Relaxed structures: LuGaO3

One point defect at a time was put into LuGaO3: O vacancy (site 2 of 3); Lu vacancy; Ga interstitial. The perfect cell has 30 atoms. Its lattice was held, and the atoms relaxed.

A neutral O vacancy (site 2 of 3) in LuGaO3 (C2/m), 30-atom cell, relaxed in PBEsol:
29
Lattice="-1.3244 3.2885 5.9358 -6.559 4.9327 -0.1675 -6.559 -4.9327 -0.1675" pbc="T T T"
O -11.182 -0.003 0.228
O -4.653 -1.646 0.394
O -4.596 1.649 0.401
Ga -8.057 -1.627 1.016
Ga -1.5 -0.03 1.212
Ga -8.331 1.651 1.235
O -7.175 -3.294 1.288
O -7.158 -0.02 1.315
O -7.152 3.301 1.313
Lu -11.642 1.643 1.508
Lu -5.021 0.007 1.714
Lu -5.022 3.281 1.721
O -9.395 -1.656 2.31
O -2.839 -0.004 2.5
O -11.541 3.243 3.102
O -5.041 1.642 3.284
O -4.99 4.98 3.267
Lu -9.42 -0.05 3.881
Lu -9.431 3.364 3.961
Lu -2.889 1.631 4.059
O -7.263 6.579 4.235
O -7.259 -0.021 4.263
O -7.255 3.312 4.252
Ga -12.91 3.271 4.379
Ga -6.397 1.649 4.55
Ga -6.354 4.95 4.564
O -9.757 1.63 5.144
O -9.77 4.945 5.247
O -3.244 3.303 5.355

A neutral Lu vacancy in LuGaO3 (C2/m), 30-atom cell, spin-polarized, relaxed in PBEsol:
29
Lattice="-1.3244 3.2885 5.9358 -6.559 4.9327 -0.1675 -6.559 -4.9327 -0.1675" pbc="T T T"
O -11.106 0.01 0.135
O -4.675 -1.681 0.305
O -4.807 1.659 0.327
Ga -7.93 1.651 1.083
O -7.058 -3.286 1.193
Ga -7.997 -1.639 1.179
Ga -1.424 0.004 1.335
O -7.039 3.314 1.331
O -7.041 -0.01 1.555
Lu -4.76 0.004 1.639
Lu -11.416 1.608 1.555
Lu -4.843 3.314 1.71
O -9.369 1.828 2.187
O -2.827 3.106 2.497
O -2.764 0.038 2.633
O -11.583 3.288 3.04
O -5.338 4.938 3.069
O -5.031 1.623 3.227
Lu -9.468 3.19 3.876
O -7.285 -0.019 4.161
Lu -2.962 1.75 4.156
O -7.355 6.646 4.233
O -7.342 3.234 4.257
Ga -12.937 3.289 4.306
Ga -6.413 1.626 4.451
Ga -6.486 4.944 4.478
O -9.627 4.891 5.23
O -10.026 1.886 5.448
O -3.715 3.055 5.714

A neutral Ga interstitial in LuGaO3 (C2/m), 30-atom cell, relaxed in PBEsol:
31
Lattice="-1.3244 3.2885 5.9358 -6.559 4.9327 -0.1675 -6.559 -4.9327 -0.1675" pbc="T T T"
Ga -9.899 -1.843 0.301
O -11.171 -0.272 0.361
Ga -7.47 -1.758 0.54
O -5.33 -1.519 0.584
Ga -7.787 1.62 0.763
O -5.785 1.671 0.82
Ga -1.72 0.179 0.977
O -7.103 -3.419 1.32
O -7.6 3.492 1.464
O -7.566 -0.186 1.553
Lu -11.477 1.59 1.59
O -9.361 1.665 1.902
Lu -5.407 -0.007 2.236
O -3.145 0.21 2.209
O -3.318 3.111 2.364
Lu -5.57 3.38 2.355
O -11.453 0.218 3.214
O -11.386 3.108 3.23
Lu -9.128 -0.076 3.294
Lu -9.094 3.385 3.313
O -5.146 1.654 3.648
Lu -2.924 1.666 3.969
O -6.947 -0.2 4.103
O -6.951 3.567 4.109
O -7.326 6.588 4.249
Ga -12.825 3.117 4.46
O -8.639 1.662 4.596
Ga -6.676 1.688 4.687
O -9.591 4.791 4.943
Ga -6.258 5.137 4.894
O -3.134 3.465 5.108
